Cd3Te2Cl2 (I213)

This crystal was derived from Hg3Te2Cl2 (I213) by replacing Hg by Cd.

Method
r2SCAN: meta-GGA DFT (our DFT code), gave the structure
HSE06: hybrid DFT (VASP), relaxed for itself
PBEsol: plane-wave DFT (our DFT code), relaxed for itself

Computing times, on virtual CPUs of a shared AMD EPYC server
Method | k-points | One run
r2SCAN (our DFT code) | 4×4×4 | 56 s on 1 CPU
PBEsol (our DFT code) | 4×4×4 | 36 s on 1 CPU
r2SCAN+D3(BJ) (our DFT code) | 4×4×4 | 64 s on 1 CPU
mBEEF (VASP) | 4×4×4 | not given
PBE0-1/3+SOC (our DFT code) | 2×2×2 | 3.4 min on 6 CPUs
HSE06 (VASP) | 2×2×2 | not given
One run is the wall time to compute the 14-atom cell from scratch, at fixed geometry with those k-points, plus any analysis of its bands, orbitals and charges, which differs between methods. Semilocal runs correct the energies, forces and stresses of PBE0-1/3+SOC (our DFT code) and HSE06 (VASP) for a coarse k-mesh, and a single run's time leaves them out.

Spin-orbit coupling is left out of the properties listed below, though the crystal holds Te. The HSE06 k-mesh is coarse, which can put its gap about 0.05 eV off.

Structure
data_Cd3Te2Cl2
_symmetry_space_group_name_H-M 'I213'
_symmetry_Int_Tables_number 199
_cell_length_a 9.428
_cell_length_b 9.428
_cell_length_c 9.428
_cell_angle_alpha 90
_cell_angle_beta 90
_cell_angle_gamma 90
loop_
_atom_site_label
_atom_site_fract_x
_atom_site_fract_y
_atom_site_fract_z
Cl1 0.2373 0.2373 0.2373
Te1 0.0294 0.4706 0.5294
Cd1 0 0.25 0.8959

Properties
Band gap (eV): r2SCAN gives 2.08, HSE06 gives 2.41, PBEsol gives 1.63
Formation energy (eV/atom): r2SCAN gives −0.830, HSE06 gives −0.762, PBEsol gives −0.626
Volume per atom (Å³): r2SCAN gives 29.93, HSE06 gives 30.93, PBEsol gives 28.67
Bulk modulus (GPa): PBEsol gives 15

In r2SCAN the valence edge is mainly Te p. PBE0-1/3 typically makes a semiconductor's gap 1.1 eV too wide. The hybrid PBE0-1/3+SOC in our DFT code disagrees on the band gap, giving 3.47 eV. Local-orbital PBEsol+D3 in the program SIESTA disagrees on the volume per atom, giving 25.12 Å³.

Stability
At 0 K, r2SCAN finds a vibration that is very soft or unstable, though the hybrid PBE0-1/3+SOC in our DFT code finds no imaginary vibration at the zone centre.